Relaxed structures: Nb4CN2

In Nb4CN2, one N atom in 10 (site 2 of 2) was replaced by O or P. All runs used one cell of 35 atoms, in which the atoms and the lattice relaxed.

O substituting for N (site 2 of 2) in Nb4CN2 (I-4m2), 1 in 10, relaxed in PBEsol:
{"group": "I-4", "cell": {"a": 9.795, "c": 8.682}, "sites": [["C", "2d", 0, 0.5, 0.75], ["C", "8g", 0.0999, 0.2002, 0.2488], ["N", "2c", 0, 0.5, 0.25], ["N", "8g", 0.0997, 0.2001, 0.7511], ["N", "8g", 0.101, 0.7002, 0.4998], ["Nb", "4e", 0, 0, 0.2572], ["Nb", "4f", 0, 0.5, 0.501], ["Nb", "8g", 0.0986, 0.1999, 0.4993], ["Nb", "8g", 0.1002, 0.7, 0.7465], ["Nb", "8g", 0.1002, 0.7001, 0.2532], ["Nb", "8g", 0.1011, 0.2042, 0.0013], ["O", "2a", 0, 0, 0]]}

P substituting for N (site 2 of 2) in Nb4CN2 (I-4m2), 1 in 10, relaxed in PBEsol:
{"group": "I-4", "cell": {"a": 9.892, "c": 8.74}, "sites": [["C", "2d", 0, 0.5, 0.75], ["C", "8g", 0.1014, 0.2015, 0.2491], ["N", "2c", 0, 0.5, 0.25], ["N", "8g", 0.0931, 0.7023, 0.4997], ["N", "8g", 0.101, 0.2011, 0.7506], ["Nb", "4e", 0, 0, 0.2699], ["Nb", "4f", 0, 0.5, 0.501], ["Nb", "8g", 0.0993, 0.7003, 0.2557], ["Nb", "8g", 0.0996, 0.6996, 0.7438], ["Nb", "8g", 0.1003, 0.2002, 0.4992], ["Nb", "8g", 0.105, 0.215, 0.002], ["P", "2a", 0, 0, 0]]}
